Relaxed structures: LiBC5

Films of LiBC5 with (010) faces were cut to different thicknesses. Each has the bulk's composition, and bare surfaces. Indices refer to the conventional cell of the ordered crystal (Amm2). On the hexagonal axes of the simpler crystal in which B and C aren't told apart, (010) is of the type {10-10}. The in-plane lattice was held at the bulk's, and all atoms relaxed.

The (010) surface of LiBC5 (Amm2), 15.3 Å film, relaxed in PBE (Quantum ESPRESSO):
28
Lattice="4.4246 0 0 0 3.8546 0 0 0 27.0968" pbc="T T F"
C 2.864 1.927 6.513
C 1.637 1.927 6.761
Li 2.202 0 7.757
C 0.77 1.927 7.841
B 3.703 1.927 7.794
C 1.475 1.927 9.112
C 2.913 1.927 9.116
C 0.699 1.927 10.335
C 3.686 1.927 10.358
Li 4.377 0 11.649
B 1.474 1.927 11.645
C 3 1.927 11.633
C 3.684 1.927 12.907
C 0.7 1.927 12.954
C 2.912 1.927 14.143
C 1.471 1.927 14.19
Li 2.165 0 15.448
C 0.788 1.927 15.464
B 3.686 1.927 15.452
C 1.473 1.927 16.739
C 2.912 1.927 16.762
C 0.701 1.927 17.98
C 3.688 1.927 17.985
Li 4.414 0 19.34
B 1.491 1.927 19.302
C 2.982 1.927 19.255
C 3.849 1.927 20.335
C 0.652 1.927 20.584
